Relaxed structures: NbNiSn

Films of NbNiSn with (110) faces were cut to different thicknesses. Each has the bulk's composition, and bare surfaces. The in-plane lattice was held at the bulk's, and all atoms relaxed.

NbNiSn (F-43m), relaxed in PBEsol (our DFT code):
{"group": "F-43m", "cell": {"a": 5.936}, "sites": [["Nb", "4a", 0, 0, 0], ["Ni", "4c", 0.25, 0.25, 0.25], ["Sn", "4b", 0, 0, 0.5]]}

NbNiSn (F-43m), relaxed in r2SCAN+rVV10 (our DFT code):
{"group": "F-43m", "cell": {"a": 5.955}, "sites": [["Nb", "4a", 0, 0, 0], ["Ni", "4c", 0.25, 0.25, 0.25], ["Sn", "4b", 0, 0, 0.5]]}

The (110) surface of NbNiSn (F-43m), 6.3 Å film, relaxed in r2SCAN (our DFT code):
9
Lattice="5.9734 0 0 0 4.2238 0 0 0 17.1977" pbc="T T F"
Sn 0.096 2.112 6.286
Ni 4.429 0 6.625
Nb 3.051 2.112 6.611
Sn 2.887 0 8.599
Nb 5.893 0 8.599
Ni 1.454 2.112 8.599
Ni 4.429 0 10.572
Nb 3.051 2.112 10.587
Sn 0.096 2.112 10.911

The (110) surface of NbNiSn (F-43m), 6.3 Å film, relaxed in PBEsol (our DFT code):
9
Lattice="5.9364 0 0 0 4.1977 0 0 0 17.1977" pbc="T T F"
Sn 0.102 2.099 6.293
Ni 4.401 0 6.625
Nb 3.036 2.099 6.635
Sn 2.865 0 8.599
Nb 5.851 0 8.599
Ni 1.436 2.099 8.599
Ni 4.401 0 10.573
Nb 3.036 2.099 10.563
Sn 0.102 2.099 10.905

The (110) surface of NbNiSn (F-43m), 6.3 Å film, relaxed in r2SCAN+rVV10 (our DFT code):
9
Lattice="5.9549 0 0 0 4.2108 0 0 0 17.1977" pbc="T T F"
Sn 0.096 2.105 6.289
Ni 4.416 0 6.626
Nb 3.04 2.105 6.611
Sn 2.88 0 8.599
Nb 5.875 0 8.599
Ni 1.449 2.105 8.599
Ni 4.416 0 10.572
Nb 3.04 2.105 10.586
Sn 0.096 2.105 10.909

The (110) surface of NbNiSn (F-43m), 6.3 Å film, relaxed in LDA (SIESTA):
9
Lattice="5.8994 0 0 0 4.1715 0 0 0 17.1977" pbc="T T F"
Sn 0.108 2.086 6.293
Ni 4.375 0 6.638
Nb 3.022 2.086 6.649
Sn 2.839 0 8.599
Nb 5.809 0 8.599
Ni 1.415 2.086 8.599
Nb 3.022 2.086 10.549
Ni 4.375 0 10.56
Sn 0.108 2.086 10.905

The (110) surface of NbNiSn (F-43m), 8.4 Å film, relaxed in r2SCAN (our DFT code):
12
Lattice="5.9734 0 0 0 4.2238 0 0 0 19.2965" pbc="T T F"
Sn 0.1 2.112 6.215
Ni 4.43 0 6.641
Nb 3.033 2.112 6.603
Nb 5.951 0 8.519
Ni 1.468 2.112 8.57
Sn 2.939 0 8.657
Sn 5.926 2.112 10.639
Ni 4.454 0 10.726
Nb 2.964 2.112 10.778
Nb 0.046 0 12.694
Ni 1.443 2.112 12.655
Sn 3.086 0 13.081

The (110) surface of NbNiSn (F-43m), 8.4 Å film, relaxed in PBEsol (our DFT code):
12
Lattice="5.9364 0 0 0 4.1977 0 0 0 19.2965" pbc="T T F"
Sn 0.106 2.099 6.228
Ni 4.401 0 6.647
Nb 3.018 2.099 6.636
Nb 5.909 0 8.528
Ni 1.455 2.099 8.57
Sn 2.919 0 8.668
Sn 5.887 2.099 10.628
Ni 4.423 0 10.727
Nb 2.941 2.099 10.768
Ni 1.433 2.099 12.649
Nb 0.05 0 12.661
Sn 3.075 0 13.068

The (110) surface of NbNiSn (F-43m), 8.4 Å film, relaxed in r2SCAN+rVV10 (our DFT code):
12
Lattice="5.9549 0 0 0 4.2108 0 0 0 19.2965" pbc="T T F"
Sn 0.1 2.105 6.221
Ni 4.416 0 6.645
Nb 3.023 2.105 6.606
Nb 5.932 0 8.522
Ni 1.463 2.105 8.573
Sn 2.931 0 8.66
Sn 5.908 2.105 10.637
Ni 4.44 0 10.724
Nb 2.955 2.105 10.775
Nb 0.045 0 12.69
Ni 1.439 2.105 12.651
Sn 3.077 0 13.076

The (110) surface of NbNiSn (F-43m), 8.4 Å film, relaxed in LDA (SIESTA):
12
Lattice="5.8994 0 0 0 4.1715 0 0 0 19.2965" pbc="T T F"
Sn 0.112 2.086 6.235
Ni 4.373 0 6.666
Nb 3.005 2.086 6.657
Nb 5.87 0 8.53
Ni 1.441 2.086 8.569
Sn 2.897 0 8.682
Sn 5.846 2.086 10.614
Ni 4.391 0 10.727
Nb 2.92 2.086 10.767
Nb 0.055 0 12.639
Ni 1.423 2.086 12.63
Sn 3.062 0 13.061

The (110) surface of NbNiSn (F-43m), 10.5 Å film, relaxed in r2SCAN (our DFT code):
15
Lattice="5.9734 0 0 0 4.2238 0 0 0 21.3953" pbc="T T F"
Sn 0.115 2.112 6.221
Ni 4.444 0 6.628
Nb 3.046 2.112 6.609
Nb 5.93 0 8.524
Sn 2.923 0 8.616
Ni 1.458 2.112 8.585
Ni 4.464 0 10.698
Nb 3.011 2.112 10.698
Sn 5.972 2.112 10.698
Sn 2.923 0 12.779
Ni 1.458 2.112 12.81
Nb 5.93 0 12.871
Ni 4.444 0 14.768
Nb 3.046 2.112 14.786
Sn 0.115 2.112 15.174

The (110) surface of NbNiSn (F-43m), 10.5 Å film, relaxed in PBEsol (our DFT code):
15
Lattice="5.9364 0 0 0 4.1977 0 0 0 21.3953" pbc="T T F"
Sn 0.118 2.099 6.237
Ni 4.412 0 6.641
Nb 3.029 2.099 6.653
Nb 5.888 0 8.538
Sn 2.902 0 8.637
Ni 1.444 2.099 8.589
Ni 4.445 0 10.698
Sn 0.007 2.099 10.698
Nb 2.999 2.099 10.698
Sn 2.902 0 12.758
Ni 1.444 2.099 12.806
Nb 5.888 0 12.857
Nb 3.029 2.099 14.742
Ni 4.412 0 14.755
Sn 0.118 2.099 15.158

The (110) surface of NbNiSn (F-43m), 10.5 Å film, relaxed in r2SCAN+rVV10 (our DFT code):
15
Lattice="5.9549 0 0 0 4.2108 0 0 0 21.3953" pbc="T T F"
Sn 0.115 2.105 6.229
Ni 4.43 0 6.635
Nb 3.035 2.105 6.616
Nb 5.912 0 8.531
Sn 2.915 0 8.623
Ni 1.454 2.105 8.59
Ni 4.452 0 10.698
Sn -0.001 2.105 10.698
Nb 3.001 2.105 10.698
Sn 2.915 0 12.773
Ni 1.454 2.105 12.805
Nb 5.912 0 12.865
Ni 4.43 0 14.76
Nb 3.035 2.105 14.779
Sn 0.115 2.105 15.166

The (110) surface of NbNiSn (F-43m), 10.5 Å film, relaxed in LDA (SIESTA):
15
Lattice="5.8994 0 0 0 4.1715 0 0 0 21.3953" pbc="T T F"
Sn 0.126 2.086 6.253
Ni 4.387 0 6.667
Nb 3.017 2.086 6.683
Nb 5.851 0 8.55
Ni 1.428 2.086 8.6
Sn 2.882 0 8.655
Ni 4.416 0 10.698
Sn 0 2.086 10.698
Nb 2.974 2.086 10.698
Sn 2.882 0 12.741
Nb 5.851 0 12.846
Ni 1.428 2.086 12.796
Ni 4.387 0 14.729
Nb 3.017 2.086 14.713
Sn 0.126 2.086 15.142

The (110) surface of NbNiSn (F-43m), 12.6 Å film, relaxed in r2SCAN (our DFT code):
18
Lattice="5.9734 0 0 0 4.2238 0 0 0 23.4941" pbc="T T F"
Sn 0.123 2.112 6.215
Ni 4.454 0 6.62
Nb 3.052 2.112 6.607
Nb 5.937 0 8.512
Sn 2.933 0 8.616
Ni 1.467 2.112 8.574
Ni 4.456 0 10.705
Nb 2.982 2.112 10.705
Sn 5.955 2.112 10.658
Sn 2.968 0 12.836
Nb 5.969 0 12.789
Ni 1.47 2.112 12.79
Ni 4.454 0 14.92
Sn 5.919 2.112 14.879
Nb 2.95 2.112 14.983
Nb 0.066 0 16.887
Ni 1.468 2.112 16.875
Sn 3.11 0 17.279

The (110) surface of NbNiSn (F-43m), 12.6 Å film, relaxed in PBEsol (our DFT code):
18
Lattice="5.9364 0 0 0 4.1977 0 0 0 23.4941" pbc="T T F"
Sn 0.126 2.099 6.237
Ni 4.42 0 6.639
Nb 3.036 2.099 6.656
Nb 5.892 0 8.533
Sn 2.91 0 8.642
Ni 1.45 2.099 8.586
Ni 4.437 0 10.71
Nb 2.97 2.099 10.708
Sn 5.925 2.099 10.668
Nb 0.002 0 12.786
Sn 2.957 0 12.826
Ni 1.468 2.099 12.784
Ni 4.418 0 14.908
Sn 5.878 2.099 14.852
Nb 2.924 2.099 14.961
Nb 0.068 0 16.838
Ni 1.452 2.099 16.855
Sn 3.094 0 17.257

The (110) surface of NbNiSn (F-43m), 12.6 Å film, relaxed in r2SCAN+rVV10 (our DFT code):
18
Lattice="5.9549 0 0 0 4.2108 0 0 0 23.4941" pbc="T T F"
Sn 0.123 2.105 6.226
Ni 4.44 0 6.63
Nb 3.041 2.105 6.617
Nb 5.918 0 8.522
Sn 2.924 0 8.625
Ni 1.462 2.105 8.582
Ni 4.444 0 10.707
Nb 2.973 2.105 10.708
Sn 5.938 2.105 10.662
Sn 2.961 0 12.832
Nb 5.951 0 12.786
Ni 1.466 2.105 12.787
Ni 4.44 0 14.912
Sn 5.901 2.105 14.869
Nb 2.941 2.105 14.972
Nb 0.064 0 16.877
Ni 1.463 2.105 16.864
Sn 3.1 0 17.268

The (110) surface of NbNiSn (F-43m), 12.6 Å film, relaxed in LDA (SIESTA):
18
Lattice="5.8994 0 0 0 4.1715 0 0 0 23.4941" pbc="T T F"
Sn 0.134 2.086 6.259
Ni 4.395 0 6.671
Nb 3.024 2.086 6.691
Nb 5.855 0 8.549
Ni 1.437 2.086 8.602
Sn 2.89 0 8.668
Ni 4.406 0 10.72
Nb 2.947 2.086 10.717
Sn 5.883 2.086 10.671
Sn 2.934 0 12.823
Nb 5.897 0 12.777
Ni 1.456 2.086 12.774
Sn 5.84 2.086 14.827
Ni 4.387 0 14.892
Nb 2.906 2.086 14.945
Nb 0.074 0 16.803
Ni 1.445 2.086 16.823
Sn 3.084 0 17.236
